Relaxed structures: KNaLiP

In KNaLiP, every P atom was replaced by As or Sb. Each began in the structure of KNaLiP, and the atoms and the lattice relaxed within its symmetry.

KNaLiP (R3m), relaxed in PBEsol (Quantum ESPRESSO):
{"group": "R3m", "cell": {"a": 4.557, "c": 17.112}, "sites": [["K", "3a", 0, 0, 0.9999], ["Li", "3a", 0, 0, 0.5419], ["Na", "3a", 0, 0, 0.8126], ["P", "3a", 0, 0, 0.2076]]}

KNaLiP (R3m), relaxed in OFR2 (VASP):
{"group": "R3m", "cell": {"a": 4.562, "c": 17.137}, "sites": [["K", "3a", 0, 0, 0.0009], ["Li", "3a", 0, 0, 0.5394], ["Na", "3a", 0, 0, 0.8147], ["P", "3a", 0, 0, 0.207]]}

KNaLiAs (R3m), relaxed in PBEsol (Quantum ESPRESSO):
{"group": "R3m", "cell": {"a": 4.685, "c": 17.319}, "sites": [["As", "3a", 0, 0, 0.792], ["K", "3a", 0, 0, 0.9993], ["Li", "3a", 0, 0, 0.4586], ["Na", "3a", 0, 0, 0.1881]]}

KNaLiAs (R3m), relaxed in OFR2 (VASP):
{"group": "R3m", "cell": {"a": 4.675, "c": 17.321}, "sites": [["As", "3a", 0, 0, 0.7929], ["K", "3a", 0, 0, 0.999], ["Li", "3a", 0, 0, 0.4602], ["Na", "3a", 0, 0, 0.1859]]}

KNaLiSb (R3m), relaxed in PBEsol (Quantum ESPRESSO):
{"group": "R3m", "cell": {"a": 4.979, "c": 17.705}, "sites": [["K", "3a", 0, 0, 0.0016], ["Li", "3a", 0, 0, 0.5405], ["Na", "3a", 0, 0, 0.8104], ["Sb", "3a", 0, 0, 0.2095]]}

KNaLiAs (R3m), held on the lattice of KNaLiP, relaxed in r2SCAN (VASP):
{"group": "R3m", "cell": {"a": 4.59, "c": 17.313}, "sites": [["As", "3a", 0, 0, 0.7922], ["K", "3a", 0, 0, 0.9992], ["Li", "3a", 0, 0, 0.4585], ["Na", "3a", 0, 0, 0.1882]]}

KNaLiAs (R3m), held on the lattice of KNaLiP, relaxed in PBEsol (Quantum ESPRESSO):
{"group": "R3m", "cell": {"a": 4.557, "c": 17.115}, "sites": [["As", "3a", 0, 0, 0.2096], ["K", "3a", 0, 0, 0.0007], ["Li", "3a", 0, 0, 0.5428], ["Na", "3a", 0, 0, 0.8089]]}

KNaLiAs (R3m), held on the lattice of KNaLiP, relaxed in OFR2 (VASP):
{"group": "R3m", "cell": {"a": 4.562, "c": 17.132}, "sites": [["As", "3a", 0, 0, 0.7915], ["K", "3a", 0, 0, 0.9994], ["Li", "3a", 0, 0, 0.4575], ["Na", "3a", 0, 0, 0.1896]]}
